Relaxed structures: HfNbN2

In HfNbN2, every Nb atom was replaced by Cr, Zr, Mo or Ru. Each began in the structure of HfNbN2, and the atoms and the lattice relaxed within its symmetry.

HfCrN2 (P-6m2), spin-polarized, unstable to distortion according to a learned potential, relaxed in PBEsol (GPAW):
{"group": "P-6m2", "cell": {"a": 2.994, "c": 5.143}, "sites": [["Cr", "1b", 0, 0, 0.5], ["Hf", "1c", "1/3", "2/3", 0], ["N", "2i", "2/3", "1/3", 0.2671]]}

HfRuN2 (P3m1), held on the lattice of HfNbN2, relaxed in PBEsol (GPAW) (doubtful: the cells may differ in a second way, such as a distortion that only some of them made, so their differences needn't come from the stated change):
{"group": "P3m1", "cell": {"a": 3.024, "c": 5.501}, "sites": [["Hf", "1c", "2/3", "1/3", 0.002], ["N", "1a", 0, 0, 0.2145], ["N", "1a", 0, 0, 0.7259], ["Ru", "1b", "1/3", "2/3", 0.5575]]}
